Computed properties of MgCdHg2S4 (P4mm)

The starting structure is that of CdS (Fm-3m), with 1/2 of the Cd replaced by Hg and 1/4 of the Cd replaced by Mg in one ordered arrangement.

How was it computed?
The geometry is from r2SCAN (VASP, 450 eV cutoff) under symmetry constraints. Single-point runs followed with the hybrid HSE06 (VASP). Values from PBEsol (VASP) follow a separate relaxation.

Computing times, on virtual CPUs of a shared AMD EPYC server
Method | k-points | One run
r2SCAN (VASP) | 10×10×3 | not given
r2SCAN (GPAW) | 10×10×3 | 4.1 min on 6 CPUs
PBEsol (VASP) | 10×10×3 | not given
LAK (VASP) | 10×10×3 | not given
HSE06 (VASP) | 10×10×4 | not given
One run is the wall time to compute the 8-atom cell from scratch, at fixed geometry with those k-points, plus any analysis of its bands, orbitals and charges, which differs between methods. HSE06 (VASP) takes its exact exchange from every second k-point along each axis.

A machine-learned potential finds that this structure, once disturbed, distorts and gains at least 55 meV per atom. The formation energy's elemental references include the S8 molecule. HSE06 tends to make a metal's bands too wide and its moments too large, so a GGA is often nearer to measurement. The density of states is a broadened average over interpolated bands, and can be 20% or more from the value at the Fermi level itself.

Where are the atoms?
The crystal is tetragonal (P4mm). Its primitive cell in extended XYZ format, in Å:
8
Lattice="3.8055 0 0 0 3.8055 0 0 0 11.2059" pbc="T T T"
Mg 0 0 0.04
S 0 0 8.55
S 1.903 1.903 5.547
S 0 0 2.66
S 1.903 1.903 0.035
Cd 1.903 1.903 2.745
Hg 1.903 1.903 8.481
Hg 0 0 5.56

What does the calculation predict?
Method | Formation energy (eV/atom) | Volume per atom (Å³) | Density of states at E_F (states/eV per atom)
r2SCAN | −0.586 | 20.29 | 0.18
HSE06 | n/a | n/a | 0.09
PBEsol | −0.501 | 19.69 | 0.25

It has no band gap in r2SCAN. It has none in HSE06 either. In GPAW, r2SCAN gives a formation energy of −0.637 eV/atom.

What is known of its stability?
At 0 K, the machine-learned potential PET-MAD-S 1.6 finds it unstable, with imaginary vibration in a supercell of 32 atoms (down to 210i cm⁻¹).